Relaxed structures: IrCoAl2

In IrCoAl2, every Ir atom was replaced by Cu, Ru, Rh or Pt. Each began in the structure of IrCoAl2, and the atoms and the lattice relaxed within its symmetry.

IrCoAl2 (Fm-3m), relaxed in PBEsol (GPAW):
{"group": "Fm-3m", "cell": {"a": 5.848}, "sites": [["Al", "8c", 0.25, 0.25, 0.25], ["Co", "4a", 0, 0, 0], ["Ir", "4b", 0, 0, 0.5]]}

IrCoAl2 (Fm-3m), relaxed in LDA (VASP):
{"group": "Fm-3m", "cell": {"a": 5.804}, "sites": [["Al", "8c", 0.25, 0.25, 0.25], ["Co", "4a", 0, 0, 0], ["Ir", "4b", 0, 0, 0.5]]}

RhCoAl2 (Fm-3m), relaxed in r2SCAN (GPAW):
{"group": "Fm-3m", "cell": {"a": 5.835}, "sites": [["Al", "8c", 0.25, 0.25, 0.25], ["Co", "4a", 0, 0, 0], ["Rh", "4b", 0, 0, 0.5]]}

PtCoAl2 (Fm-3m), spin-polarized, relaxed in PBEsol (GPAW):
{"group": "Fm-3m", "cell": {"a": 5.923}, "sites": [["Al", "8c", 0.25, 0.25, 0.25], ["Co", "4a", 0, 0, 0], ["Pt", "4b", 0, 0, 0.5]]}

PtCoAl2 (Fm-3m), spin-polarized, relaxed in LDA (VASP):
{"group": "Fm-3m", "cell": {"a": 5.868}, "sites": [["Al", "8c", 0.25, 0.25, 0.25], ["Co", "4a", 0, 0, 0], ["Pt", "4b", 0, 0, 0.5]]}

CuCoAl2 (Fm-3m), held on the lattice of IrCoAl2, spin-polarized, relaxed in PBEsol (GPAW):
{"group": "Fm-3m", "cell": {"a": 5.848}, "sites": [["Al", "8c", 0.25, 0.25, 0.25], ["Co", "4a", 0, 0, 0], ["Cu", "4b", 0, 0, 0.5]]}

CuCoAl2 (Fm-3m), held on the lattice of IrCoAl2, spin-polarized, relaxed in r2SCAN (GPAW) (doubtful):
{"group": "Fm-3m", "cell": {"a": 5.854}, "sites": [["Al", "8c", 0.25, 0.25, 0.25], ["Co", "4a", 0, 0, 0], ["Cu", "4b", 0, 0, 0.5]]}

CuCoAl2 (Fm-3m), held on the lattice of IrCoAl2, spin-polarized, relaxed in LDA (SIESTA):
{"group": "Fm-3m", "cell": {"a": 5.789}, "sites": [["Al", "8c", 0.25, 0.25, 0.25], ["Co", "4a", 0, 0, 0], ["Cu", "4b", 0, 0, 0.5]]}
